Crystal record: Cu9Se8 (Fm-3m)

Cu9Se8 was modelled from Co9Se8 (Fm-3m) by replacing Co by Cu.

How was it computed?
Structure relaxed by PBEsol in the program VASP. Also run on that structure: the hybrid HSE06 (VASP). Relaxed separately: the machine-learned potential SevenNet-l3i5.

Computing times, on virtual CPUs of a shared Intel Xeon server
Method | k-points | One run
PBEsol (VASP) | 5×5×5 | not given
r2SCAN (VASP) | 5×5×5 | not given
HSE06 (VASP) | 6×6×6 | not given
SevenNet-l3i5 | n/a | 1.2 s on 1 CPU
PBEsol+DMFT (w2dynamics) | 6×6×6 | 27 min on 8 CPUs
One run is the wall time to compute the 17-atom cell from scratch, at fixed geometry with those k-points, plus any analysis of its bands, orbitals and charges, which differs between methods. HSE06 (VASP) takes its exact exchange from every second k-point along each axis. DMFT's k-points and times are for primitive cells, which can have fewer atoms, and one run covers its bands and all the iterations of its loop.

HSE06 tends to make a metal's bands too wide and its moments too large, so a GGA is often nearer to measurement. The density of states is a broadened average over interpolated bands, and can be 20% or more from the value at the Fermi level itself.

Where are the atoms?
data_Cu9Se8
_symmetry_space_group_name_H-M 'Fm-3m'
_symmetry_Int_Tables_number 225
_cell_length_a 10.76
_cell_length_b 10.76
_cell_length_c 10.76
_cell_angle_alpha 90
_cell_angle_beta 90
_cell_angle_gamma 90
loop_
_atom_site_label
_atom_site_fract_x
_atom_site_fract_y
_atom_site_fract_z
Cu1 0 0 0
Cu2 0.1254 0.1254 0.3746
Se1 0.25 0.25 0.25
Se2 0 0 0.2379

What does the calculation predict?
Method | Formation energy (eV/atom) | Volume per atom (Å³) | Bulk modulus (GPa) | Density of states within 0.4 eV of E_F (states/eV per atom)
PBEsol | −0.108 | 18.32 | n/a | 0.76
HSE06 | n/a | n/a | n/a | 0.62
SevenNet-l3i5 | −0.109 | 19.33 | 58 | n/a

It has no band gap in PBEsol, and the states at the Fermi level are mainly Cu d and Se p. It has none in HSE06 either. Dynamical mean-field theory (PBEsol+DMFT in w2dynamics; U = 9.4 eV and J = 0.98 eV on Cu d; a static U of 3 eV on Se p) describes the paramagnet at 600 K. Such results depend on U and J, and some true Mott insulators stay metals. The paramagnet is a Fermi liquid. It has a mass enhancement of 1.0 and no large unscreened d moment.

What is known of its stability?
At 0 K, SevenNet-l3i5 finds no imaginary vibration at the zone centre.